Monoclinic H2HgSiO4 from first principles

H2HgSiO4 was derived from H2CdSiO4 (Pm; itself made from HInO2 by substitution) by replacing Cd by Hg.

Method
We optimised the atoms and lattice with plane-wave PBEsol in VASP, keeping the symmetry. We then ran G0W0@PBEsol (VASP) on the result. For comparison we relaxed it with the machine-learned potential MACE-MPA-0.

Computing times, on virtual CPUs of a shared server
Method | k-points | One run
PBEsol (VASP) | 6×8×5 | 64 s on 1 CPU
r2SCAN+D3(BJ) (VASP) | 6×8×5 | 5.8 min on 1 CPU
HSE06 (VASP) | 3×5×3 | 5.3 min on 2 CPUs
G0W0@PBEsol (VASP) | 3×4×2 | 8.7 min on 6 CPUs
MACE-MPA-0 | n/a | under 1 s on 1 CPU
One run is the wall time to compute the 8-atom cell from scratch, at fixed geometry with those k-points, plus any analysis of its bands, orbitals and charges, which differs between methods.

A machine-learned potential finds that this structure, once disturbed, distorts and gains at least 54 meV per atom. The G0W0@PBEsol gap is rough, as its k-mesh is coarse. Spin-orbit coupling is left out of the properties listed below, though the crystal holds Hg.

Structure
The crystal is monoclinic (Pm). Its primitive cell in fractional coordinates:
a, b, c = 4.624, 2.857, 5.209 Å; α, β, γ = 90°, 86.57°, 90°
H 0.7993 0 0.4942
H 0.2273 0.5 0.9806
O 0.4842 0 0.5813
O 0.394 0.5 0.1806
O 0.0131 0 0.4153
O 0.0884 0.5 0.8149
Si 0.2626 0.5 0.5005
Hg 0.731 0 0.9966

Si has 6 O at 1.74 to 1.91 Å.

Properties
Property | Method and value
Band gap (eV) | PBEsol gives 0.85, G0W0@PBEsol gives 2.20
Formation energy (eV/atom) | PBEsol gives −1.443, MACE-MPA-0 gives −1.445
Volume per atom (Å³) | PBEsol gives 8.59, MACE-MPA-0 gives 9.23
Harmonic-mean electron mass (m_e) | PBEsol gives 0.311
Harmonic-mean hole mass (m_e) | PBEsol gives 1.29

In PBEsol the gap is indirect; the valence edge is mainly O p; the conduction edge is mainly Hg s, O p and O s.

Stability
At 0 K, MACE-MPA-0 finds it unstable against strain.